LiBiO3 (R-3)

The starting structure is that of NaBiO3 (R-3), with Na replaced by Li.

The geometry is from PBEsol (VASP, 520 eV cutoff) under symmetry constraints. Single-point runs followed with the hybrid PBE0@PBE (GPAW) and rSCAN (VASP). Values from the machine-learned potential MACE-MPA-0 follow a separate relaxation.

Computing times, on virtual CPUs of a shared server
Method | k-points | One run
PBEsol (VASP) | 7×7×7 | not given
rSCAN (VASP) | 7×7×7 | not given
PBE0@PBE (GPAW) | 4×4×4 | 6.6 min on 4 CPUs
MACE-MPA-0 | n/a | under 1 s on 1 CPU
One run is the wall time to compute the 10-atom cell from scratch, at fixed geometry with those k-points, plus any analysis of its bands, orbitals and charges, which differs between methods.

A machine-learned potential finds that this structure, once disturbed, distorts and gains at least 23 meV per atom. Spin-orbit coupling is left out of the properties listed below, though the crystal holds Bi. In PBEsol, the valence edge lies off the points of symmetry and was only roughly located, which at times puts the hole mass 10% or more off.

The crystal is trigonal (R-3). Its primitive cell in POSCAR format:
LiBiO3
1.0
2.7335 1.5782 4.8083
-2.7335 1.5782 4.8083
0 -3.1564 4.8083
Li O Bi
2 6 2
Direct
0.8665 0.8665 0.8665
0.1335 0.1335 0.1335
0.5477 0.2642 0.9432
0.9432 0.5477 0.2642
0.2642 0.9432 0.5477
0.4523 0.7358 0.0568
0.7358 0.0568 0.4523
0.0568 0.4523 0.7358
0.6517 0.6517 0.6517
0.3483 0.3483 0.3483

Li has 6 O at 2.10 to 2.37 Å; Bi has 6 O at 2.10 to 2.16 Å.

Property | Method and value
Band gap (eV) | PBEsol gives 1.23, PBE0@PBE gives 3.31, rSCAN gives 1.59
Formation energy (eV/atom) | PBEsol gives −1.279, MACE-MPA-0 gives −1.345
Volume per atom (Å³) | PBEsol gives 12.45, MACE-MPA-0 gives 13.01
Harmonic-mean electron mass (m_e) | PBEsol gives 0.346, rSCAN gives 0.379
Harmonic-mean hole mass (m_e) | PBEsol gives 2.90, rSCAN gives 2.89

In PBEsol the gap is indirect; the valence edge is mainly O p.

At 0 K, MACE-MPA-0 finds almost no stiffness against one strain.